Relaxed structures: Y4AsTe3

One point defect at a time was put into Y4AsTe3: Te vacancy (site 2 of 2); N interstitial. The perfect cell has 32 atoms. Its lattice was held, and the atoms relaxed.

Y4AsTe3 (Cmmm), relaxed in r2SCAN:
{"group": "Cmmm", "cell": {"a": 8.705, "b": 12.203, "c": 4.261}, "sites": [["As", "2c", 0, 0.5, 0.5], ["Te", "2d", 0, 0, 0.5], ["Te", "4e", 0.25, 0.25, 0], ["Y", "4g", 0.2207, 0.5, 0], ["Y", "4j", 0, 0.2682, 0.5]]}

A neutral Te vacancy (site 2 of 2) in Y4AsTe3 (Cmmm), 32-atom cell, relaxed in r2SCAN:
{"group": "C2/m", "cell": {"a": 14.99, "b": 17.045, "c": 8.705, "beta": 125.5}, "sites": [["As", "8j", 0.2495, 0.1253, 0.4965], ["Te", "2a", 0, 0, 0], ["Te", "2b", 0, 0.5, 0], ["Te", "2c", 0, 0, 0.5], ["Te", "4g", 0, 0.2569, 0], ["Te", "4h", 0, 0.251, 0.5], ["Te", "8j", 0.2499, 0.3758, 0.0008], ["Y", "4i", 0.2401, 0.5, 0.7161], ["Y", "4i", 0.2488, 0.5, 0.2824], ["Y", "8j", 0.016, 0.3813, 0.2776], ["Y", "8j", 0.0163, 0.1274, 0.2645], ["Y", "8j", 0.2492, 0.2496, 0.7217]]}

A neutral Te vacancy (site 2 of 2) in Y4AsTe3 (Cmmm), 32-atom cell, relaxed in PBEsol:
{"group": "C2/m", "cell": {"a": 14.779, "b": 16.803, "c": 8.587, "beta": 125.52}, "sites": [["As", "8j", 0.2498, 0.1249, 0.4967], ["Te", "2b", 0, 0.5, 0], ["Te", "2c", 0, 0, 0.5], ["Te", "2d", 0, 0.5, 0.5], ["Te", "4g", 0, 0.249, 0], ["Te", "4h", 0, 0.2427, 0.5], ["Te", "8j", 0.2497, 0.3755, 0.0008], ["Y", "4i", 0.2421, 0, 0.2642], ["Y", "4i", 0.2489, 0, 0.7181], ["Y", "8j", 0.0141, 0.1194, 0.2536], ["Y", "8j", 0.0154, 0.3726, 0.2677], ["Y", "8j", 0.2492, 0.2504, 0.2753]]}

A neutral N interstitial in Y4AsTe3 (Cmmm), 32-atom cell, relaxed in r2SCAN:
{"group": "Imm2", "cell": {"a": 8.705, "b": 17.045, "c": 12.203}, "sites": [["As", "4d", 0, 0.139, 0.4928], ["As", "4d", 0, 0.3744, 0.5126], ["N", "2a", 0, 0, 0.6292], ["Te", "4c", 0.2263, 0.5, 0.2792], ["Te", "4c", 0.245, 0, 0.2718], ["Te", "4d", 0, 0.1225, 0.0057], ["Te", "4d", 0, 0.3769, 0.0135], ["Te", "8e", 0.2389, 0.2475, 0.761], ["Y", "4c", 0.2037, 0, 0.5233], ["Y", "4c", 0.2179, 0.5, 0.5244], ["Y", "4d", 0, 0.1081, 0.7274], ["Y", "4d", 0, 0.1282, 0.2655], ["Y", "4d", 0, 0.369, 0.2782], ["Y", "4d", 0, 0.3785, 0.7463], ["Y", "8e", 0.2296, 0.2529, 0.5113]]}

A neutral N interstitial in Y4AsTe3 (Cmmm), 32-atom cell, relaxed in PBEsol:
{"group": "Imm2", "cell": {"a": 8.587, "b": 16.803, "c": 12.029}, "sites": [["As", "4d", 0, 0.1381, 0.5225], ["As", "4d", 0, 0.3745, 0.5024], ["N", "2a", 0, 0, 0.3862], ["Te", "4c", 0.2258, 0.5, 0.7369], ["Te", "4c", 0.2444, 0, 0.7433], ["Te", "4d", 0, 0.1225, 0.0115], ["Te", "4d", 0, 0.3779, 0.0018], ["Te", "8e", 0.2375, 0.2475, 0.2531], ["Y", "4c", 0.2064, 0, 0.4922], ["Y", "4c", 0.2204, 0.5, 0.4911], ["Y", "4d", 0, 0.1088, 0.286], ["Y", "4d", 0, 0.1289, 0.7514], ["Y", "4d", 0, 0.3682, 0.7383], ["Y", "4d", 0, 0.3785, 0.2675], ["Y", "8e", 0.2309, 0.2523, 0.503]]}
